Relaxed structures: LiCoAs

In LiCoAs, every Co atom was replaced by Be, Mn or Fe. Each began in the structure of LiCoAs, and the atoms and the lattice relaxed within its symmetry.

LiMnAs (P4/nmm), spin-polarized, relaxed in PBE (GPAW):
{"group": "P4/nmm", "origin": 2, "cell": {"a": 3.737, "c": 6.436}, "sites": [["As", "2c", 0.25, 0.25, 0.2404], ["Li", "2c", 0.25, 0.25, 0.6597], ["Mn", "2a", 0.25, 0.75, 0]]}

LiFeAs (P4/nmm), spin-polarized, relaxed in PBE (GPAW):
{"group": "P4/nmm", "origin": 2, "cell": {"a": 3.699, "c": 6.391}, "sites": [["As", "2c", 0.25, 0.25, 0.2397], ["Fe", "2a", 0.25, 0.75, 0], ["Li", "2c", 0.25, 0.25, 0.6618]]}

LiBeAs (P4/nmm), held on the lattice of LiCoAs, relaxed in PBE (GPAW):
{"group": "P4/nmm", "origin": 2, "cell": {"a": 3.75, "c": 6.149}, "sites": [["As", "2c", 0.25, 0.25, 0.226], ["Be", "2a", 0.25, 0.75, 0], ["Li", "2c", 0.25, 0.25, 0.6549]]}
